Relaxed structures: Ta2VC3

In Ta2VC3, every V atom was replaced by Ti, Nb or W. Each began in the structure of Ta2VC3, and the atoms and the lattice relaxed within its symmetry.

Ta2TiC3 (P-3m1), held on the lattice of Ta2VC3, relaxed in PBE (VASP):
{"group": "P-3m1", "cell": {"a": 3.114, "c": 7.528}, "sites": [["C", "1a", 0, 0, 0], ["C", "2d", "1/3", "2/3", 0.3381], ["Ta", "2d", "1/3", "2/3", 0.8286], ["Ti", "1b", 0, 0, 0.5]]}
